Relaxed structures: Y2Se3

In Y2Se3, a fraction x of the Se atoms was replaced by S. Every composition used one cell of 10 atoms with 6 of these sites, and the atoms and the lattice relaxed.

Y2Se3 (C2/c), relaxed in vdW-DF3-opt1 (Quantum ESPRESSO):
{"group": "C2/c", "cell": {"a": 7.063, "b": 12.009, "c": 6.969, "beta": 109.52}, "sites": [["Se", "4d", 0.25, 0.25, 0.5], ["Se", "8f", 0.2385, 0.4142, 0.998], ["Y", "4e", 0, 0.244, 0.75], ["Y", "4e", 0, 0.414, 0.25]]}

Y2Se3 (C2/c), relaxed in r2SCAN+SOC (our DFT code):
{"group": "C2/c", "cell": {"a": 7.192, "b": 12.126, "c": 7.05, "beta": 109.71}, "sites": [["Se", "4d", 0.25, 0.25, 0.5], ["Se", "8f", 0.2318, 0.4123, 0.9979], ["Y", "4e", 0, 0.242, 0.75], ["Y", "4e", 0, 0.413, 0.25]]}

Y2Se3 (C2/c), relaxed in LDA (CP2K):
{"group": "C2/c", "cell": {"a": 6.962, "b": 11.859, "c": 6.875, "beta": 109.54}, "sites": [["Se", "4d", 0.25, 0.25, 0.5], ["Se", "8f", 0.2405, 0.4147, 0.9988], ["Y", "4e", 0, 0.2451, 0.75], ["Y", "4e", 0, 0.4143, 0.25]]}

Y2SeS2 (C2/c), relaxed in PBEsol (our DFT code):
{"group": "C2/c", "cell": {"a": 7.055, "b": 11.635, "c": 6.839, "beta": 110.7}, "sites": [["S", "8f", 0.2192, 0.4079, 0.9999], ["Se", "4d", 0.25, 0.25, 0.5], ["Y", "4e", 0, 0.2376, 0.75], ["Y", "4e", 0, 0.4204, 0.25]]}

Y2SeS2 (C2/c), relaxed in vdW-DF3-opt1 (Quantum ESPRESSO):
{"group": "C2/c", "cell": {"a": 7.034, "b": 11.656, "c": 6.853, "beta": 110.64}, "sites": [["S", "8f", 0.2217, 0.4088, 0.0001], ["Se", "4d", 0.25, 0.25, 0.5], ["Y", "4e", 0, 0.2382, 0.75], ["Y", "4e", 0, 0.4207, 0.25]]}

Y2SeS2 (C2/c), relaxed in r2SCAN+SOC (our DFT code):
{"group": "C2/c", "cell": {"a": 7.143, "b": 11.765, "c": 6.926, "beta": 110.83}, "sites": [["S", "8f", 0.2172, 0.4074, 0.0003], ["Se", "4d", 0.25, 0.25, 0.5], ["Y", "4e", 0, 0.2371, 0.75], ["Y", "4e", 0, 0.4199, 0.25]]}

Y2SeS2 (C2/c), relaxed in LDA (CP2K):
{"group": "C2/c", "cell": {"a": 6.953, "b": 11.486, "c": 6.754, "beta": 110.45}, "sites": [["S", "8f", 0.2216, 0.4088, 0.999], ["Se", "4d", 0.25, 0.25, 0.5], ["Y", "4e", 0, 0.2379, 0.75], ["Y", "4e", 0, 0.4203, 0.25]]}

Y4SeS5 (P-1), relaxed in PBEsol (our DFT code):
{"group": "P-1", "cell": {"a": 6.736, "b": 6.76, "c": 6.77, "alpha": 99.77, "beta": 100.79, "gamma": 117.78}, "sites": [["S", "1c", 0, 0.5, 0], ["S", "2i", 0.1877, 0.37, 0.5045], ["S", "2i", 0.3668, 0.1862, 0.9994], ["Se", "1f", 0.5, 0, 0.5], ["Y", "2i", 0.2347, 0.7584, 0.7536], ["Y", "2i", 0.4108, 0.5777, 0.2459]]}

Y2S3 (C2/c), relaxed in vdW-DF3-opt1 (Quantum ESPRESSO):
{"group": "C2/c", "cell": {"a": 6.87, "b": 11.489, "c": 6.713, "beta": 109.55}, "sites": [["S", "4d", 0.25, 0.25, 0.5], ["S", "8f", 0.2281, 0.4113, 0.996], ["Y", "4e", 0, 0.2392, 0.75], ["Y", "4e", 0, 0.4131, 0.25]]}

Y2S3 (C2/c), relaxed in r2SCAN+SOC (our DFT code):
{"group": "C2/c", "cell": {"a": 6.983, "b": 11.6, "c": 6.791, "beta": 109.84}, "sites": [["S", "4d", 0.25, 0.25, 0.5], ["S", "8f", 0.2231, 0.4098, 0.9967], ["Y", "4e", 0, 0.238, 0.75], ["Y", "4e", 0, 0.4123, 0.25]]}

Y2S3 (C2/c), relaxed in LDA (CP2K):
{"group": "C2/c", "cell": {"a": 6.785, "b": 11.317, "c": 6.613, "beta": 109.36}, "sites": [["S", "4d", 0.25, 0.25, 0.5], ["S", "8f", 0.2284, 0.4115, 0.995], ["Y", "4e", 0, 0.239, 0.75], ["Y", "4e", 0, 0.413, 0.25]]}
